Computed properties of SrAgP (P-6m2)

SrAgP was derived from SrPdP (P-6m2) by replacing Pd by Ag.

Method
r2SCAN: meta-GGA DFT (our DFT code), gave the structure
PBEsol: plane-wave DFT (our DFT code), relaxed for itself

Computing times, on virtual CPUs of a shared AMD EPYC server
Method | k-points | One run
r2SCAN (our DFT code) | 11×11×9 | 31 s on 1 CPU
PBEsol (our DFT code) | 11×11×9 | 19 s on 1 CPU
rSCAN (Quantum ESPRESSO) | 11×11×9 | not given
mBEEF (VASP) | 11×11×9 | not given
HSE06 (our DFT code) | 9×9×7 | 37 s on 4 CPUs
One run is the wall time to compute the 3-atom cell from scratch, at fixed geometry with those k-points, plus any analysis of its bands, orbitals and charges, which differs between methods.

The formation energy's elemental references include orthorhombic P. The plasma energy is the unscreened one, from the bands' slopes on the Fermi surface, which was sampled on a fine grid of its own, and not on the k-mesh. It is not the plasmon's energy, which is shifted by transitions between bands. Among metals that have been measured, Drude fits to optical data mostly come within 10% of such values for simple and noble metals. They are up to about 40% lower for transition metals and their compounds, and lower still for strongly correlated ones. The mean over directions is a root mean square. The product ρλ of resistivity and mean free path follows from the Fermi surface alone, which was sampled on a fine grid of its own, and not on the k-mesh. It assumes one mean free path λ for all electrons, and gives neither ρ nor λ by itself. The smaller it is, the less resistivity a thin film's or wire's surfaces add. As a guide to real films it is rough: among metals that have been measured, fits to resistivity against thickness match it for some, and are larger for most, at times tenfold. The mean over directions is a harmonic one.

Structure
data_SrAgP
_symmetry_space_group_name_H-M 'P-6m2'
_symmetry_Int_Tables_number 187
_cell_length_a 4.364
_cell_length_b 4.364
_cell_length_c 4.296
_cell_angle_alpha 90
_cell_angle_beta 90
_cell_angle_gamma 120
loop_
_atom_site_label
_atom_site_fract_x
_atom_site_fract_y
_atom_site_fract_z
P1 0.6667 0.3333 0.5
Sr1 0 0 0
Ag1 0.3333 0.6667 0.5

Properties
Formation energy (eV/atom): r2SCAN gives −0.848, PBEsol gives −0.762
Volume per atom (Å³): r2SCAN gives 23.62, PBEsol gives 22.80
Drude plasma energy (mean over directions), in eV: PBEsol gives 1.87
Resistivity times mean free path, ρλ (mean over directions), in 10⁻¹⁶ Ω m²: PBEsol gives 64.9

It has no band gap in r2SCAN, and the states at the Fermi level are mainly Sr s, Sr d and P p.

Experiment
A sample of this composition has been made, with a cell that fits P63/mmc (Mewis, 1978).

Stability
At 0 K, r2SCAN finds no imaginary vibration in a supercell of 144 atoms.